Relaxed structures: MgSiN2

In MgSiN2, one N atom in 18 (3-fold site) was replaced by C or S. All runs used one cell of 36 atoms, in which the atoms and the lattice relaxed.

C substituting for N (3-fold site) in MgSiN2 (P3m1), 1 in 18, spin-polarized, relaxed in PBEsol:
{"group": "R3m", "cell": {"a": 9.236, "c": 15.934}, "sites": [["C", "3a", 0, 0, 0.7016], ["Mg", "3a", 0, 0, 0.1689], ["Mg", "3a", 0, 0, 0.5033], ["Mg", "3a", 0, 0, 0.8374], ["Mg", "18c", 0.0016, 0.3348, 0.5011], ["N", "3a", 0, 0, 0.0333], ["N", "3a", 0, 0, 0.3655], ["N", "9b", 0.2204, 0.4408, 0.2197], ["N", "9b", 0.2216, 0.4431, 0.5555], ["N", "9b", 0.2221, 0.4442, 0.8869], ["N", "18c", 0.0031, 0.3337, 0.0324], ["Si", "9b", 0.219, 0.1095, 0.658], ["Si", "9b", 0.2216, 0.4431, 0.9908], ["Si", "9b", 0.2219, 0.4438, 0.6587]]}

S substituting for N (3-fold site) in MgSiN2 (P3m1), 1 in 18, spin-polarized, relaxed in PBEsol:
{"group": "R3m", "cell": {"a": 9.452, "c": 15.917}, "sites": [["Mg", "3a", 0, 0, 0.169], ["Mg", "3a", 0, 0, 0.5047], ["Mg", "3a", 0, 0, 0.862], ["Mg", "18c", 0.0021, 0.3352, 0.5017], ["N", "3a", 0, 0, 0.0316], ["N", "3a", 0, 0, 0.364], ["N", "9b", 0.2182, 0.4364, 0.5569], ["N", "9b", 0.2207, 0.4414, 0.217], ["N", "9b", 0.222, 0.444, 0.8846], ["N", "18c", 0.0089, 0.3411, 0.0315], ["S", "3a", 0, 0, 0.7104], ["Si", "9b", 0.204, 0.4081, 0.3186], ["Si", "9b", 0.2185, 0.1093, 0.3221], ["Si", "9b", 0.2206, 0.4411, 0.6603]]}
